Relaxed structures: Co3Pd2Ge3

In Co3Pd2Ge3, every Ge atom was replaced by Fe or Pt. Each began in the structure of Co3Pd2Ge3, and the atoms and the lattice relaxed within its symmetry.

Co3Pd2Ge3 (P3m1), spin-polarized, relaxed in LDA (our DFT code):
{"group": "P3m1", "cell": {"a": 2.821, "c": 14.871}, "sites": [["Co", "1c", "2/3", "1/3", 0.0483], ["Co", "1c", "2/3", "1/3", 0.3169], ["Co", "1c", "2/3", "1/3", 0.8182], ["Ge", "1a", 0, 0, 0.4287], ["Ge", "1a", 0, 0, 0.7032], ["Ge", "1a", 0, 0, 0.9355], ["Pd", "1a", 0, 0, 0.1828], ["Pd", "1c", "2/3", "1/3", 0.5665]]}

Co3Pd2Ge3 (P3m1), spin-polarized, relaxed in r2SCAN+rVV10 (our DFT code) (doubtful):
{"group": "P3m1", "cell": {"a": 2.864, "c": 15.191}, "sites": [["Co", "1c", "2/3", "1/3", 0.049], ["Co", "1c", "2/3", "1/3", 0.3147], ["Co", "1c", "2/3", "1/3", 0.8176], ["Ge", "1a", 0, 0, 0.4316], ["Ge", "1a", 0, 0, 0.7021], ["Ge", "1a", 0, 0, 0.9346], ["Pd", "1a", 0, 0, 0.1826], ["Pd", "1c", "2/3", "1/3", 0.5679]]}

Co3Pd2Fe3 (P3m1), spin-polarized, relaxed in LDA (our DFT code) (doubtful):
{"group": "P3m1", "cell": {"a": 2.534, "c": 16.102}, "sites": [["Co", "1c", "2/3", "1/3", 0.0482], ["Co", "1c", "2/3", "1/3", 0.3162], ["Co", "1c", "2/3", "1/3", 0.8192], ["Fe", "1a", 0, 0, 0.4317], ["Fe", "1a", 0, 0, 0.7014], ["Fe", "1a", 0, 0, 0.9341], ["Pd", "1a", 0, 0, 0.1825], ["Pd", "1c", "2/3", "1/3", 0.5667]]}

Co3Pd2Fe3 (P3m1), spin-polarized, relaxed in r2SCAN+rVV10 (our DFT code):
{"group": "P3m1", "cell": {"a": 2.667, "c": 16.17}, "sites": [["Co", "1c", "2/3", "1/3", 0.052], ["Co", "1c", "2/3", "1/3", 0.3177], ["Co", "1c", "2/3", "1/3", 0.8149], ["Fe", "1a", 0, 0, 0.431], ["Fe", "1a", 0, 0, 0.6994], ["Fe", "1a", 0, 0, 0.9358], ["Pd", "1a", 0, 0, 0.1844], ["Pd", "1c", "2/3", "1/3", 0.5649]]}

Co3Pd2Fe3 (P3m1), held on the lattice of Co3Pd2Ge3, spin-polarized, relaxed in PBEsol (VASP):
{"group": "P3m1", "cell": {"a": 2.845, "c": 15.074}, "sites": [["Co", "1c", "2/3", "1/3", 0.0501], ["Co", "1c", "2/3", "1/3", 0.3187], ["Co", "1c", "2/3", "1/3", 0.8147], ["Fe", "1a", 0, 0, 0.4289], ["Fe", "1a", 0, 0, 0.7019], ["Fe", "1a", 0, 0, 0.9364], ["Pd", "1a", 0, 0, 0.184], ["Pd", "1c", "2/3", "1/3", 0.5653]]}

Co3Pd2Fe3 (P3m1), held on the lattice of Co3Pd2Ge3, spin-polarized, relaxed in LDA (our DFT code):
{"group": "P3m1", "cell": {"a": 2.821, "c": 14.87}, "sites": [["Co", "1c", "2/3", "1/3", 0.0492], ["Co", "1c", "2/3", "1/3", 0.319], ["Co", "1c", "2/3", "1/3", 0.8153], ["Fe", "1a", 0, 0, 0.4287], ["Fe", "1a", 0, 0, 0.7025], ["Fe", "1a", 0, 0, 0.9362], ["Pd", "1a", 0, 0, 0.1836], ["Pd", "1c", "2/3", "1/3", 0.5655]]}

Co3Pd2Fe3 (P3m1), held on the lattice of Co3Pd2Ge3, spin-polarized, relaxed in r2SCAN+rVV10 (our DFT code):
{"group": "P3m1", "cell": {"a": 2.864, "c": 15.193}, "sites": [["Co", "1c", "2/3", "1/3", 0.0515], ["Co", "1c", "2/3", "1/3", 0.3179], ["Co", "1c", "2/3", "1/3", 0.8146], ["Fe", "1a", 0, 0, 0.43], ["Fe", "1a", 0, 0, 0.7005], ["Fe", "1a", 0, 0, 0.9356], ["Pd", "1a", 0, 0, 0.1846], ["Pd", "1c", "2/3", "1/3", 0.5653]]}
